Relaxed structures: GeSbTe3

In GeSbTe3, a fraction x of the Sb atoms was replaced by P. Every composition used one cell of 10 atoms with 2 of these sites, and the atoms and the lattice relaxed.

Ge2SbPTe6 (Pm), relaxed in rev-vdW-DF2 (VASP):
{"group": "Pm", "cell": {"a": 6.981, "b": 4.059, "c": 10.089, "beta": 90.22}, "sites": [["Ge", "1a", 0.916, 0, 0.8008], ["Ge", "1b", 0.0859, 0.5, 0.194], ["P", "1b", 0.4111, 0.5, 0.8165], ["Sb", "1a", 0.5847, 0, 0.1856], ["Te", "1a", 0.2471, 0, 0.9866], ["Te", "1a", 0.5648, 0, 0.6588], ["Te", "1a", 0.9313, 0, 0.3566], ["Te", "1b", 0.0973, 0.5, 0.6511], ["Te", "1b", 0.4091, 0.5, 0.3636], ["Te", "1b", 0.7527, 0.5, 0.9864]]}

GePTe3 (P21/m), relaxed in rev-vdW-DF2 (VASP):
{"group": "P2_1/m", "cell": {"a": 6.773, "b": 3.998, "c": 9.898, "beta": 90.57}, "sites": [["Ge", "2e", 0.087, 0.75, 0.1786], ["P", "2e", 0.4035, 0.75, 0.8034], ["Te", "2e", 0.0786, 0.75, 0.652], ["Te", "2e", 0.264, 0.25, 0.9943], ["Te", "2e", 0.435, 0.75, 0.349]]}
